Relaxed structures: Zr3Ni4Ge2Si2

Biaxial strain was applied to Zr3Ni4Ge2Si2 in the (010) plane. Positive strain is tensile. Indices refer to the conventional cell of the ordered crystal (Immm). The atoms and the rest of the lattice relaxed, so that the only stress is the imposed one.

Zr3Ni4Ge2Si2 (Immm), relaxed in PBEsol:
{"group": "Immm", "cell": {"a": 3.852, "b": 6.399, "c": 12.751}, "sites": [["Ge", "4h", 0, 0.2004, 0.5], ["Ni", "8l", 0, 0.3018, 0.3193], ["Si", "4i", 0, 0, 0.2137], ["Zr", "2a", 0, 0, 0], ["Zr", "4j", 0, 0.5, 0.1281]]}

Zr3Ni4Ge2Si2 (Immm), relaxed in HSE06:
{"group": "Immm", "cell": {"a": 3.865, "b": 6.423, "c": 12.798}, "sites": [["Ge", "4h", 0, 0.1994, 0.5], ["Ni", "8l", 0, 0.3011, 0.3187], ["Si", "4i", 0, 0, 0.2133], ["Zr", "2a", 0, 0, 0], ["Zr", "4j", 0, 0.5, 0.1291]]}

Zr3Ni4Ge2Si2 (Immm), relaxed in HISS:
{"group": "Immm", "cell": {"a": 3.851, "b": 6.393, "c": 12.764}, "sites": [["Ge", "4h", 0, 0.1986, 0.5], ["Ni", "8l", 0, 0.301, 0.319], ["Si", "4i", 0, 0, 0.2133], ["Zr", "2a", 0, 0, 0], ["Zr", "4j", 0, 0.5, 0.1296]]}

Zr3Ni4Ge2Si2 (Immm), +1% biaxial strain in the (010) plane, relaxed in r2SCAN:
{"group": "Immm", "cell": {"a": 3.911, "b": 6.388, "c": 12.959}, "sites": [["Ge", "4h", 0, 0.2003, 0.5], ["Ni", "8l", 0, 0.3013, 0.3188], ["Si", "4i", 0, 0, 0.2134], ["Zr", "2a", 0, 0, 0], ["Zr", "4j", 0, 0.5, 0.1294]]}

Zr3Ni4Ge2Si2 (Immm), +1% biaxial strain in the (010) plane, relaxed in PBEsol:
{"group": "Immm", "cell": {"a": 3.89, "b": 6.354, "c": 12.879}, "sites": [["Ge", "4h", 0, 0.2007, 0.5], ["Ni", "8l", 0, 0.3015, 0.3194], ["Si", "4i", 0, 0, 0.2136], ["Zr", "2a", 0, 0, 0], ["Zr", "4j", 0, 0.5, 0.1285]]}

Zr3Ni4Ge2Si2 (Immm), +1% biaxial strain in the (010) plane, relaxed in HSE06:
{"group": "Immm", "cell": {"a": 3.903, "b": 6.38, "c": 12.925}, "sites": [["Ge", "4h", 0, 0.1997, 0.5], ["Ni", "8l", 0, 0.3008, 0.3188], ["Si", "4i", 0, 0, 0.2134], ["Zr", "2a", 0, 0, 0], ["Zr", "4j", 0, 0.5, 0.1296]]}

Zr3Ni4Ge2Si2 (Immm), +1% biaxial strain in the (010) plane, relaxed in HISS:
{"group": "Immm", "cell": {"a": 3.89, "b": 6.35, "c": 12.892}, "sites": [["Ge", "4h", 0, 0.1989, 0.5], ["Ni", "8l", 0, 0.3007, 0.3191], ["Si", "4i", 0, 0, 0.2134], ["Zr", "2a", 0, 0, 0], ["Zr", "4j", 0, 0.5, 0.1301]]}

Zr3Ni4Ge2Si2 (Immm), +2% biaxial strain in the (010) plane, relaxed in r2SCAN:
{"group": "Immm", "cell": {"a": 3.95, "b": 6.344, "c": 13.087}, "sites": [["Ge", "4h", 0, 0.2005, 0.5], ["Ni", "8l", 0, 0.301, 0.3189], ["Si", "4i", 0, 0, 0.2133], ["Zr", "2a", 0, 0, 0], ["Zr", "4j", 0, 0.5, 0.13]]}

Zr3Ni4Ge2Si2 (Immm), +2% biaxial strain in the (010) plane, relaxed in PBEsol:
{"group": "Immm", "cell": {"a": 3.929, "b": 6.309, "c": 13.006}, "sites": [["Ge", "4h", 0, 0.201, 0.5], ["Ni", "8l", 0, 0.3012, 0.3195], ["Si", "4i", 0, 0, 0.2135], ["Zr", "2a", 0, 0, 0], ["Zr", "4j", 0, 0.5, 0.129]]}

Zr3Ni4Ge2Si2 (Immm), +2% biaxial strain in the (010) plane, relaxed in HSE06:
{"group": "Immm", "cell": {"a": 3.942, "b": 6.336, "c": 13.053}, "sites": [["Ge", "4h", 0, 0.2001, 0.5], ["Ni", "8l", 0, 0.3005, 0.319], ["Si", "4i", 0, 0, 0.2134], ["Zr", "2a", 0, 0, 0], ["Zr", "4j", 0, 0.5, 0.1302]]}

Zr3Ni4Ge2Si2 (Immm), +2% biaxial strain in the (010) plane, relaxed in HISS:
{"group": "Immm", "cell": {"a": 3.928, "b": 6.308, "c": 13.02}, "sites": [["Ge", "4h", 0, 0.1994, 0.5], ["Ni", "8l", 0, 0.3004, 0.3194], ["Si", "4i", 0, 0, 0.2135], ["Zr", "2a", 0, 0, 0], ["Zr", "4j", 0, 0.5, 0.1308]]}

Zr3Ni4Ge2Si2 (Immm), +3% biaxial strain in the (010) plane, relaxed in r2SCAN:
{"group": "Immm", "cell": {"a": 3.989, "b": 6.3, "c": 13.215}, "sites": [["Ge", "4h", 0, 0.2009, 0.5], ["Ni", "8l", 0, 0.3007, 0.3189], ["Si", "4i", 0, 0, 0.2132], ["Zr", "2a", 0, 0, 0], ["Zr", "4j", 0, 0.5, 0.1307]]}

Zr3Ni4Ge2Si2 (Immm), +3% biaxial strain in the (010) plane, relaxed in PBEsol:
{"group": "Immm", "cell": {"a": 3.967, "b": 6.263, "c": 13.134}, "sites": [["Ge", "4h", 0, 0.2014, 0.5], ["Ni", "8l", 0, 0.3008, 0.3196], ["Si", "4i", 0, 0, 0.2133], ["Zr", "2a", 0, 0, 0], ["Zr", "4j", 0, 0.5, 0.1295]]}

Zr3Ni4Ge2Si2 (Immm), +3% biaxial strain in the (010) plane, relaxed in HSE06:
{"group": "Immm", "cell": {"a": 3.981, "b": 6.292, "c": 13.181}, "sites": [["Ge", "4h", 0, 0.2006, 0.5], ["Ni", "8l", 0, 0.3001, 0.3192], ["Si", "4i", 0, 0, 0.2134], ["Zr", "2a", 0, 0, 0], ["Zr", "4j", 0, 0.5, 0.1309]]}

Zr3Ni4Ge2Si2 (Immm), +3% biaxial strain in the (010) plane, relaxed in HISS:
{"group": "Immm", "cell": {"a": 3.967, "b": 6.265, "c": 13.148}, "sites": [["Ge", "4h", 0, 0.1998, 0.5], ["Ni", "8l", 0, 0.3001, 0.3196], ["Si", "4i", 0, 0, 0.2135], ["Zr", "2a", 0, 0, 0], ["Zr", "4j", 0, 0.5, 0.1314]]}

Zr3Ni4Ge2Si2 (Immm), +3% biaxial strain in the (010) plane, other dimensions held, relaxed in r2SCAN:
{"group": "Immm", "cell": {"a": 3.989, "b": 6.432, "c": 13.215}, "sites": [["Ge", "4h", 0, 0.2005, 0.5], ["Ni", "8l", 0, 0.3011, 0.3181], ["Si", "4i", 0, 0, 0.2136], ["Zr", "2a", 0, 0, 0], ["Zr", "4j", 0, 0.5, 0.1305]]}

Zr3Ni4Ge2Si2 (Immm), +3% biaxial strain in the (010) plane, other dimensions held, relaxed in PBEsol:
{"group": "Immm", "cell": {"a": 3.967, "b": 6.399, "c": 13.134}, "sites": [["Ge", "4h", 0, 0.2009, 0.5], ["Ni", "8l", 0, 0.3014, 0.3189], ["Si", "4i", 0, 0, 0.2139], ["Zr", "2a", 0, 0, 0], ["Zr", "4j", 0, 0.5, 0.1295]]}

Zr3Ni4Ge2Si2 (Immm), +3% biaxial strain in the (010) plane, other dimensions held, relaxed in HSE06:
{"group": "Immm", "cell": {"a": 3.981, "b": 6.423, "c": 13.181}, "sites": [["Ge", "4h", 0, 0.1999, 0.5], ["Ni", "8l", 0, 0.3005, 0.3184], ["Si", "4i", 0, 0, 0.2137], ["Zr", "2a", 0, 0, 0], ["Zr", "4j", 0, 0.5, 0.1308]]}

Zr3Ni4Ge2Si2 (Immm), +3% biaxial strain in the (010) plane, other dimensions held, relaxed in HISS:
{"group": "Immm", "cell": {"a": 3.967, "b": 6.392, "c": 13.148}, "sites": [["Ge", "4h", 0, 0.1991, 0.5], ["Ni", "8l", 0, 0.3005, 0.3189], ["Si", "4i", 0, 0, 0.2138], ["Zr", "2a", 0, 0, 0], ["Zr", "4j", 0, 0.5, 0.1313]]}
